Relaxed structures: GeSi3

Biaxial strain was applied to GeSi3 in the (0001) plane. Positive strain is tensile. The atoms and the rest of the lattice relaxed, so that the only stress is the imposed one.

GeSi3 (P3m1), relaxed in RPBE (GPAW):
{"group": "P3m1", "cell": {"a": 3.928, "c": 19.473}, "sites": [["Ge", "1a", 0, 0, 0.1879], ["Ge", "1a", 0, 0, 0.3168], ["Ge", "1c", "2/3", "1/3", 0.1411], ["Si", "1a", 0, 0, 0.5238], ["Si", "1a", 0, 0, 0.6471], ["Si", "1a", 0, 0, 0.8515], ["Si", "1a", 0, 0, 0.9749], ["Si", "1c", "2/3", "1/3", 0.0151], ["Si", "1c", "2/3", "1/3", 0.3602], ["Si", "1c", "2/3", "1/3", 0.4832], ["Si", "1c", "2/3", "1/3", 0.6876], ["Si", "1c", "2/3", "1/3", 0.8109]]}

GeSi3 (P3m1), -2.4% biaxial strain in the (0001) plane, relaxed in PBE (VASP):
{"group": "P3m1", "cell": {"a": 3.803, "c": 19.47}, "sites": [["Ge", "1a", 0, 0, 0.1888], ["Ge", "1a", 0, 0, 0.3158], ["Ge", "1c", "2/3", "1/3", 0.1405], ["Si", "1a", 0, 0, 0.5243], ["Si", "1a", 0, 0, 0.6463], ["Si", "1a", 0, 0, 0.8524], ["Si", "1a", 0, 0, 0.9745], ["Si", "1c", "2/3", "1/3", 0.0162], ["Si", "1c", "2/3", "1/3", 0.3604], ["Si", "1c", "2/3", "1/3", 0.4823], ["Si", "1c", "2/3", "1/3", 0.6883], ["Si", "1c", "2/3", "1/3", 0.8103]]}

GeSi3 (P3m1), -2.4% biaxial strain in the (0001) plane, relaxed in RPBE (GPAW):
{"group": "P3m1", "cell": {"a": 3.834, "c": 19.616}, "sites": [["Ge", "1a", 0, 0, 0.1887], ["Ge", "1a", 0, 0, 0.3161], ["Ge", "1c", "2/3", "1/3", 0.1403], ["Si", "1a", 0, 0, 0.5245], ["Si", "1a", 0, 0, 0.6464], ["Si", "1a", 0, 0, 0.8521], ["Si", "1a", 0, 0, 0.9742], ["Si", "1c", "2/3", "1/3", 0.0157], ["Si", "1c", "2/3", "1/3", 0.3609], ["Si", "1c", "2/3", "1/3", 0.4826], ["Si", "1c", "2/3", "1/3", 0.6883], ["Si", "1c", "2/3", "1/3", 0.8102]]}

GeSi3 (P3m1), -1.2% biaxial strain in the (0001) plane, relaxed in PBE (VASP):
{"group": "P3m1", "cell": {"a": 3.849, "c": 19.393}, "sites": [["Ge", "1a", 0, 0, 0.1883], ["Ge", "1a", 0, 0, 0.3162], ["Ge", "1c", "2/3", "1/3", 0.1409], ["Si", "1a", 0, 0, 0.5239], ["Si", "1a", 0, 0, 0.6466], ["Si", "1a", 0, 0, 0.852], ["Si", "1a", 0, 0, 0.9748], ["Si", "1c", "2/3", "1/3", 0.0158], ["Si", "1c", "2/3", "1/3", 0.3601], ["Si", "1c", "2/3", "1/3", 0.4826], ["Si", "1c", "2/3", "1/3", 0.688], ["Si", "1c", "2/3", "1/3", 0.8106]]}

GeSi3 (P3m1), -1.2% biaxial strain in the (0001) plane, relaxed in RPBE (GPAW):
{"group": "P3m1", "cell": {"a": 3.881, "c": 19.54}, "sites": [["Ge", "1a", 0, 0, 0.1883], ["Ge", "1a", 0, 0, 0.3165], ["Ge", "1c", "2/3", "1/3", 0.1407], ["Si", "1a", 0, 0, 0.5241], ["Si", "1a", 0, 0, 0.6468], ["Si", "1a", 0, 0, 0.8518], ["Si", "1a", 0, 0, 0.9746], ["Si", "1c", "2/3", "1/3", 0.0154], ["Si", "1c", "2/3", "1/3", 0.3605], ["Si", "1c", "2/3", "1/3", 0.483], ["Si", "1c", "2/3", "1/3", 0.688], ["Si", "1c", "2/3", "1/3", 0.8106]]}

GeSi3 (P3m1), +1.2% biaxial strain in the (0001) plane, relaxed in PBE (VASP):
{"group": "P3m1", "cell": {"a": 3.943, "c": 19.261}, "sites": [["Ge", "1a", 0, 0, 0.1876], ["Ge", "1a", 0, 0, 0.317], ["Ge", "1c", "2/3", "1/3", 0.1416], ["Si", "1a", 0, 0, 0.5233], ["Si", "1a", 0, 0, 0.6473], ["Si", "1a", 0, 0, 0.8514], ["Si", "1a", 0, 0, 0.9755], ["Si", "1c", "2/3", "1/3", 0.0151], ["Si", "1c", "2/3", "1/3", 0.3595], ["Si", "1c", "2/3", "1/3", 0.4832], ["Si", "1c", "2/3", "1/3", 0.6874], ["Si", "1c", "2/3", "1/3", 0.8113]]}

GeSi3 (P3m1), +1.2% biaxial strain in the (0001) plane, relaxed in RPBE (GPAW):
{"group": "P3m1", "cell": {"a": 3.975, "c": 19.412}, "sites": [["Ge", "1a", 0, 0, 0.1875], ["Ge", "1a", 0, 0, 0.3172], ["Ge", "1c", "2/3", "1/3", 0.1415], ["Si", "1a", 0, 0, 0.5235], ["Si", "1a", 0, 0, 0.6473], ["Si", "1a", 0, 0, 0.8512], ["Si", "1a", 0, 0, 0.9752], ["Si", "1c", "2/3", "1/3", 0.0148], ["Si", "1c", "2/3", "1/3", 0.3598], ["Si", "1c", "2/3", "1/3", 0.4835], ["Si", "1c", "2/3", "1/3", 0.6874], ["Si", "1c", "2/3", "1/3", 0.8111]]}

GeSi3 (P3m1), +2.4% biaxial strain in the (0001) plane, relaxed in PBE (VASP):
{"group": "P3m1", "cell": {"a": 3.99, "c": 19.205}, "sites": [["Ge", "1a", 0, 0, 0.1872], ["Ge", "1a", 0, 0, 0.3173], ["Ge", "1c", "2/3", "1/3", 0.142], ["Si", "1a", 0, 0, 0.523], ["Si", "1a", 0, 0, 0.6475], ["Si", "1a", 0, 0, 0.8511], ["Si", "1a", 0, 0, 0.9757], ["Si", "1c", "2/3", "1/3", 0.0149], ["Si", "1c", "2/3", "1/3", 0.3592], ["Si", "1c", "2/3", "1/3", 0.4835], ["Si", "1c", "2/3", "1/3", 0.6871], ["Si", "1c", "2/3", "1/3", 0.8115]]}

GeSi3 (P3m1), +2.4% biaxial strain in the (0001) plane, relaxed in RPBE (GPAW):
{"group": "P3m1", "cell": {"a": 4.023, "c": 19.359}, "sites": [["Ge", "1a", 0, 0, 0.1872], ["Ge", "1a", 0, 0, 0.3175], ["Ge", "1c", "2/3", "1/3", 0.1419], ["Si", "1a", 0, 0, 0.5232], ["Si", "1a", 0, 0, 0.6476], ["Si", "1a", 0, 0, 0.8509], ["Si", "1a", 0, 0, 0.9754], ["Si", "1c", "2/3", "1/3", 0.0145], ["Si", "1c", "2/3", "1/3", 0.3596], ["Si", "1c", "2/3", "1/3", 0.4837], ["Si", "1c", "2/3", "1/3", 0.6871], ["Si", "1c", "2/3", "1/3", 0.8114]]}

GeSi3 (P3m1), +2.4% biaxial strain in the (0001) plane, other dimensions held, relaxed in PBE (VASP):
{"group": "P3m1", "cell": {"a": 3.99, "c": 19.323}, "sites": [["Ge", "1a", 0, 0, 0.1873], ["Ge", "1a", 0, 0, 0.3172], ["Ge", "1c", "2/3", "1/3", 0.1418], ["Si", "1a", 0, 0, 0.5232], ["Si", "1a", 0, 0, 0.6474], ["Si", "1a", 0, 0, 0.8512], ["Si", "1a", 0, 0, 0.9755], ["Si", "1c", "2/3", "1/3", 0.0149], ["Si", "1c", "2/3", "1/3", 0.3594], ["Si", "1c", "2/3", "1/3", 0.4834], ["Si", "1c", "2/3", "1/3", 0.6872], ["Si", "1c", "2/3", "1/3", 0.8114]]}

GeSi3 (P3m1), +2.4% biaxial strain in the (0001) plane, other dimensions held, relaxed in RPBE (GPAW):
{"group": "P3m1", "cell": {"a": 4.023, "c": 19.471}, "sites": [["Ge", "1a", 0, 0, 0.1873], ["Ge", "1a", 0, 0, 0.3174], ["Ge", "1c", "2/3", "1/3", 0.1417], ["Si", "1a", 0, 0, 0.5234], ["Si", "1a", 0, 0, 0.6475], ["Si", "1a", 0, 0, 0.851], ["Si", "1a", 0, 0, 0.9753], ["Si", "1c", "2/3", "1/3", 0.0146], ["Si", "1c", "2/3", "1/3", 0.3597], ["Si", "1c", "2/3", "1/3", 0.4837], ["Si", "1c", "2/3", "1/3", 0.6872], ["Si", "1c", "2/3", "1/3", 0.8112]]}
